Ba3CdGe4Si (Cm)

This crystal was built from Sr3CdGe4Si (Cm; itself made from Sr3Al2Ge4 by substitution) by replacing Sr by Ba.

VASP relaxed the cell in PBEsol, with PBE PAW potentials (Si, Ge_d, Cd, Ba_sv), a 500 eV cutoff, Gaussian smearing of 0.1 eV. A copy was also relaxed with the machine-learned potential PET-MAD-S 1.6.

Computing times, on virtual CPUs of a shared server
Method | k-points | One run
PBEsol (VASP) | 8×8×4 | not given
r2SCAN (GPAW) | 8×8×4 | 7.6 min on 8 CPUs
HSE06 (VASP) | 4×4×2 | not given
PET-MAD-S 1.6 | n/a | under 1 s on 1 CPU
One run is the wall time to compute the 9-atom cell from scratch, at fixed geometry with those k-points, plus any analysis of its bands, orbitals and charges, which differs between methods.

The crystal is monoclinic (Cm). Its primitive cell in POSCAR format:
Ba3CdGe4Si
1.0
6.3442 -2.2059 0.0736
6.3442 2.2059 0.0736
-2.9855 0 8.5583
Si Ge Ba Cd
1 4 3 1
Direct
0.7111 0.7111 0.3459
0.7025 0.7025 0.062
0.2728 0.2728 0.9577
0.8866 0.8866 0.5874
0.122 0.122 0.3873
0.6075 0.6075 0.6798
0.9874 0.9874 0.9866
0.401 0.401 0.3197
0.309 0.309 0.6735

Property | PBEsol | PET-MAD-S 1.6
Formation energy (eV/atom) | −0.453 | −0.519
Volume per atom (Å³) | 26.72 | 27.39
Bulk modulus (GPa) | n/a | 43

It has no band gap in PBEsol.

At 0 K, PET-MAD-S 1.6 finds no imaginary vibration in a supercell of 36 atoms.